Relaxed structures: MoTe2

In MoTe2, one Mo atom in 8 was replaced by Ge, As or Ir. All runs used one cell of 24 atoms, in which the atoms and the lattice relaxed.

MoTe2 (P63/mmc), relaxed in r2SCAN+rVV10 (VASP):
{"group": "P6_3/mmc", "cell": {"a": 3.547, "c": 14.216}, "sites": [["Mo", "2c", "1/3", "2/3", 0.25], ["Te", "4f", "1/3", "2/3", 0.6236]]}

MoTe2 (P63/mmc), relaxed in SCAN+rVV10 (VASP):
{"group": "P6_3/mmc", "cell": {"a": 3.504, "c": 14.306}, "sites": [["Mo", "2c", "1/3", "2/3", 0.25], ["Te", "4f", "1/3", "2/3", 0.6242]]}

Ge substituting for Mo in MoTe2 (P63/mmc), 1 in 8, spin-polarized, relaxed in r2SCAN+rVV10 (VASP):
{"group": "P-6m2", "cell": {"a": 7.232, "c": 14.005}, "sites": [["Ge", "1a", 0, 0, 0], ["Mo", "1f", "2/3", "1/3", 0.5], ["Mo", "3j", 0.01, 0.505, 0], ["Mo", "3k", 0.1669, 0.3339, 0.5], ["Te", "2g", 0, 0, 0.3738], ["Te", "2i", "2/3", "1/3", 0.1227], ["Te", "6n", 0.1729, 0.3459, 0.1291], ["Te", "6n", 0.5001, 0.0002, 0.3734]]}

Ge substituting for Mo in MoTe2 (P63/mmc), 1 in 8, spin-polarized, relaxed in rev-vdW-DF2 (VASP):
{"group": "P-6m2", "cell": {"a": 7.189, "c": 13.889}, "sites": [["Ge", "1a", 0, 0, 0], ["Mo", "1f", "2/3", "1/3", 0.5], ["Mo", "3j", 0.0111, 0.5056, 0], ["Mo", "3k", 0.1671, 0.3342, 0.5], ["Te", "2g", 0, 0, 0.3714], ["Te", "2i", "2/3", "1/3", 0.1246], ["Te", "6n", 0.1736, 0.3473, 0.133], ["Te", "6n", 0.5001, 0.0003, 0.3707]]}

As substituting for Mo in MoTe2 (P63/mmc), 1 in 8, relaxed in r2SCAN+rVV10 (VASP):
{"group": "Amm2", "cell": {"a": 14.074, "b": 7.225, "c": 12.428}, "sites": [["As", "2b", 0.5, 0, 0.9146], ["Mo", "2a", 0, 0, 0.1642], ["Mo", "2a", 0, 0, 0.6646], ["Mo", "2b", 0.5, 0, 0.3316], ["Mo", "4d", 0, 0.2499, 0.4152], ["Mo", "4e", 0.5, 0.2417, 0.5787], ["Te", "4c", 0.1258, 0, 0.3314], ["Te", "4c", 0.126, 0, 0.8318], ["Te", "4c", 0.3743, 0, 0.6643], ["Te", "4c", 0.3759, 0, 0.1638], ["Te", "8f", 0.1266, 0.2498, 0.5819], ["Te", "8f", 0.3665, 0.229, 0.4163]]}

As substituting for Mo in MoTe2 (P63/mmc), 1 in 8, relaxed in rev-vdW-DF2 (VASP):
{"group": "Amm2", "cell": {"a": 13.954, "b": 7.218, "c": 12.334}, "sites": [["As", "2b", 0.5, 0, 0.9121], ["Mo", "2a", 0, 0, 0.1637], ["Mo", "2a", 0, 0, 0.6645], ["Mo", "2b", 0.5, 0, 0.3302], ["Mo", "4d", 0, 0.2497, 0.4153], ["Mo", "4e", 0.5, 0.241, 0.5781], ["Te", "4c", 0.1281, 0, 0.3312], ["Te", "4c", 0.1284, 0, 0.8322], ["Te", "4c", 0.373, 0, 0.6668], ["Te", "4c", 0.3735, 0, 0.1621], ["Te", "8f", 0.1292, 0.2496, 0.5822], ["Te", "8f", 0.3627, 0.2271, 0.4169]]}

As substituting for Mo in MoTe2 (P63/mmc), 1 in 8, relaxed in SCAN+rVV10 (VASP):
{"group": "Amm2", "cell": {"a": 14.275, "b": 7.11, "c": 12.238}, "sites": [["As", "2b", 0.5, 0, 0.916], ["Mo", "2a", 0, 0, 0.163], ["Mo", "2a", 0, 0, 0.6637], ["Mo", "2b", 0.5, 0, 0.3288], ["Mo", "4d", 0, 0.2499, 0.4142], ["Mo", "4e", 0.5, 0.2415, 0.5787], ["Te", "4c", 0.1244, 0, 0.33], ["Te", "4c", 0.1248, 0, 0.8308], ["Te", "4c", 0.3757, 0, 0.6666], ["Te", "4c", 0.3766, 0, 0.1634], ["Te", "8f", 0.1253, 0.2498, 0.5809], ["Te", "8f", 0.3657, 0.2228, 0.4189]]}

Ir substituting for Mo in MoTe2 (P63/mmc), 1 in 8, relaxed in r2SCAN+rVV10 (VASP):
24
Lattice="7.1121 0.0341 0.0027 -3.5266 6.1756 0.0015 0.0055 0.0068 14.1573" pbc="T T T"
Te 1.783 1.039 1.526
Te 3.614 4.12 1.809
Te 5.376 1.145 1.907
Te -0.046 4.054 1.902
Ir 0.29 1.907 3.539
Mo 3.298 1.96 3.541
Mo 1.837 5.141 3.542
Mo -1.791 5.442 3.541
Te 5.374 1.144 5.176
Te -0.047 4.052 5.179
Te 3.613 4.118 5.276
Te 1.781 1.038 5.554
Te -0.011 2.081 8.83
Te 3.556 2.093 8.831
Te -1.765 5.16 8.83
Te 1.787 5.182 8.811
Mo 1.77 1.051 10.615
Mo 5.33 1.056 10.617
Mo 0.019 4.142 10.616
Mo 3.556 4.16 10.618
Te -0.012 2.079 12.4
Te 3.554 2.091 12.401
Te -1.766 5.159 12.402
Te 1.786 5.181 12.424

Ir substituting for Mo in MoTe2 (P63/mmc), 1 in 8, relaxed in rev-vdW-DF2 (VASP):
24
Lattice="7.0894 0.0252 0.0016 -3.5228 6.1513 0.001 0.0034 0.0045 14.0253" pbc="T T T"
Te 1.784 1.026 1.465
Te 5.348 1.131 1.844
Te -0.054 4.044 1.841
Te 3.591 4.096 1.753
Ir 0.294 1.894 3.505
Mo 3.284 1.947 3.506
Mo 1.824 5.116 3.507
Mo -1.797 5.419 3.506
Te 5.348 1.13 5.168
Te -0.055 4.043 5.171
Te 3.59 4.095 5.261
Te 1.783 1.025 5.546
Te -0.015 2.069 8.715
Te 3.543 2.077 8.715
Te -1.766 5.134 8.715
Te 1.773 5.154 8.687
Mo 1.762 1.042 10.517
Mo 5.31 1.037 10.518
Mo 0.017 4.124 10.518
Mo 3.533 4.137 10.518
Te -0.015 2.068 12.319
Te 3.543 2.076 12.321
Te -1.767 5.134 12.32
Te 1.773 5.153 12.35
